Crystal record: YScTa2Ir4Sb4 (Pm)

YScTa2Ir4Sb4 was modelled from YNbIr2Sb2 (Pmn21) by replacing Nb by Ta, then making a 1 + 1 superlattice of Y and Sc (100) planes ({110} on the underlying cubic axes).

r2SCAN: meta-GGA DFT (VASP), gave the structure
HSE06: hybrid DFT (VASP), at the r2SCAN geometry
PBEsol: plane-wave DFT (VASP), relaxed for itself

Computing times, on virtual CPUs of a shared Intel Xeon server
Method | k-points | One run
r2SCAN (VASP) | 6×4×3 | not given
r2SCAN (GPAW) | 6×4×3 | 35 min on 8 CPUs
PBEsol (VASP) | 6×4×3 | not given
r2SCAN+rVV10 (VASP) | 6×4×3 | not given
HLE17 (VASP) | 6×4×3 | not given
PBE0 (VASP) | 3×2×2 | not given
HSE06 (VASP) | 3×2×2 | not given
One run is the wall time to compute the 12-atom cell from scratch, at fixed geometry with those k-points, plus any analysis of its bands, orbitals and charges, which differs between methods.

Spin-orbit coupling is left out of the properties listed below, though the crystal holds Ir and Sb.

The crystal is monoclinic (Pm). Its primitive cell in POSCAR format:
YScTa2Ir4Sb4
1.0
0 0 -4.4595
0.0139 -6.3034 0
-8.9361 0.0197 0
Sc Y Ta Sb Ir
1 1 2 4 4
Direct
0 0.9994 0.8754
0.5 0.4984 0.1242
0 0.0101 0.3791
0.5 0.5143 0.6216
0 0.4977 0.8734
0.5 0.9934 0.1207
0 0.5157 0.3733
0.5 0.0219 0.6317
0 0.2725 0.6131
0.5 0.7739 0.391
0 0.2275 0.1422
0.5 0.7444 0.8544

Property | Method and value
Band gap (eV) | r2SCAN gives 0.94, HSE06 gives 1.40, PBEsol gives 0.73
Formation energy (eV/atom) | r2SCAN gives −0.898, PBEsol gives −0.756
Volume per atom (Å³) | r2SCAN gives 20.93, PBEsol gives 20.54
Harmonic-mean electron mass (m_e) | r2SCAN gives 0.642, PBEsol gives 0.620

In r2SCAN the gap is indirect; the conduction edge is mainly Ta d. PBE0 typically makes a semiconductor's gap 0.5 eV too wide. The hybrid PBE0 in the program VASP disagrees on the band gap, giving 2.10 eV.

At 0 K, the machine-learned potential PET-MAD-S 1.6 finds no imaginary vibration in a supercell of 48 atoms.